Crystal record: Sn5Ge4C (R3m)

This crystal was modelled from Sn5Ge4Si (R3m; itself made from Ge by substitution) by replacing Si by C.

We optimised the atoms and lattice with plane-wave PBEsol, keeping the symmetry. For comparison we relaxed it with the machine-learned potential SevenNet-l3i5.

Computing times, on virtual CPUs of a shared Intel Xeon (Granite Rapids) server
Method | k-points | One run
PBEsol | 8×8×2 | 3 min on 1 CPU
r2SCAN+SOC | 8×8×2 | 9.2 min on 4 CPUs
SevenNet-l3i5 | n/a | under 1 s on 1 CPU
One run is the wall time to compute the 10-atom cell from scratch, at fixed geometry with those k-points, plus any analysis of its bands, orbitals and charges, which differs between methods.

The density of states is a broadened average over interpolated bands, and can be 20% or more from the value at the Fermi level itself. The formation energy's elemental references include diamond-cubic C.

The crystal is trigonal (R3m). Its primitive cell in extended XYZ format, in Å:
10
Lattice="2.0749 -3.5939 0 4.1499 0 0 -2.0749 1.198 17.3772" pbc="T T T"
C 0 0 2.322
Ge 2.075 -1.198 16.496
Ge 2.075 -1.198 14.049
Ge 0 0 13.287
Ge 0 0 10.831
Sn 0 0 0.12
Sn 4.15 -2.396 9.848
Sn 4.15 -2.396 7.04
Sn 2.075 -1.198 5.702
Sn 2.075 -1.198 2.847

At 0 K, SevenNet-l3i5 finds no imaginary vibration in a supercell of 40 atoms. In PBEsol it is unstable against its elements.

Property | PBEsol | SevenNet-l3i5
Formation energy (eV/atom) | 0.342 | 0.294
Volume per atom (Å³) | 25.92 | 26.65
Bulk modulus (GPa) | n/a | 60
Density of states at E_F (states/eV per atom) | 0.14 | n/a

It has no band gap in PBEsol. With 11×11×3 k-points in place of 8×8×2, PBEsol gives a density of states at E_F of 0.20 states/eV per atom.